Relaxed structures: C

Biaxial strain was applied to pure C in the (0001) plane. Positive strain is tensile. The atoms and the rest of the lattice relaxed, so that the only stress is the imposed one.

C (P63/mmc), -1.2% biaxial strain in the (0001) plane, relaxed in optB88-vdW (VASP):
{"group": "P6_3/mmc", "cell": {"a": 2.437, "c": 6.667}, "sites": [["C", "2b", 0, 0, 0.25], ["C", "2c", "1/3", "2/3", 0.25]]}

C (P63/mmc), +1.2% biaxial strain in the (0001) plane, relaxed in optB88-vdW (VASP):
{"group": "P6_3/mmc", "cell": {"a": 2.496, "c": 6.695}, "sites": [["C", "2b", 0, 0, 0.25], ["C", "2c", "1/3", "2/3", 0.25]]}

C (P63/mmc), +2.4% biaxial strain in the (0001) plane, relaxed in optB88-vdW (VASP):
{"group": "P6_3/mmc", "cell": {"a": 2.525, "c": 6.708}, "sites": [["C", "2b", 0, 0, 0.25], ["C", "2c", "1/3", "2/3", 0.25]]}

C (P63/mmc), +2.4% biaxial strain in the (0001) plane, other dimensions held, relaxed in optB88-vdW (VASP):
{"group": "P6_3/mmc", "cell": {"a": 2.525, "c": 6.682}, "sites": [["C", "2b", 0, 0, 0.25], ["C", "2c", "1/3", "2/3", 0.25]]}
